Relaxed structures from a DFT study of K on Si's site in Si (Fd-3m)

They can include metastable forms and reference structures, such as a clean host or a free molecule. Learned potentials proposed many of the starting structures, and made any amorphous part.

A periodic cell (KSi53, charge +2, atomic moments summing to 0.4 μB), relaxed in r2SCAN:
54
Lattice="8.1665 -8.1665 0 8.1665 0 8.1665 0 -8.1665 8.1665" pbc="T T T"
Si 4.758 -3.417 2.075
Si 7.192 -5.891 2.327
Si 2.343 -1.042 2.419
Si 8.761 -10.247 3.447
Si 6.087 -7.552 3.438
Si 3.377 -4.787 3.406
Si 7.463 -8.857 4.803
Si 4.753 -6.115 4.768
Si 10.187 -6.137 4.782
Si 2.046 -3.414 4.772
Si 7.465 -3.4 4.762
Si 4.768 -0.7 4.771
Si 8.774 -12.908 6.095
Si 6.094 -10.23 6.146
Si 11.561 -10.206 6.141
Si 3.427 -7.542 6.084
Si 8.834 -7.494 6.135
Si 6.125 -4.767 6.139
Si 2.594 -5.56 6.898
Si 7.201 -0.947 7.242
Si 7.473 -11.561 7.504
Si 4.763 -8.846 7.505
Si 10.192 -8.849 7.48
Si 7.479 -6.132 7.481
Si 12.888 -6.142 7.498
Si 4.781 -3.381 7.488
Si 10.176 -3.426 7.5
K 9.231 -15.459 8.699
Si 6.093 -12.934 8.818
Si 3.408 -10.244 8.824
Si 8.84 -10.202 8.846
Si 6.128 -7.488 8.848
Si 11.616 -12.881 8.876
Si 14.265 -10.225 8.917
Si 11.541 -7.502 8.858
Si 8.826 -4.781 8.858
Si 10.191 -11.56 10.191
Si 7.477 -8.85 10.194
Si 12.884 -8.855 10.217
Si 4.772 -6.135 10.193
Si 10.191 -6.132 10.197
Si 7.466 -3.441 10.214
Si 11.593 -15.615 11.604
Si 8.873 -12.918 11.587
Si 14.263 -12.939 11.593
Si 6.132 -10.199 11.566
Si 11.55 -10.23 11.586
Si 8.834 -7.491 11.551
Si 12.904 -11.581 12.943
Si 10.181 -8.845 12.901
Si 7.477 -6.145 12.902
Si 14.265 -15.619 14.287
Si 11.55 -12.937 14.307
Si 8.867 -10.222 14.283
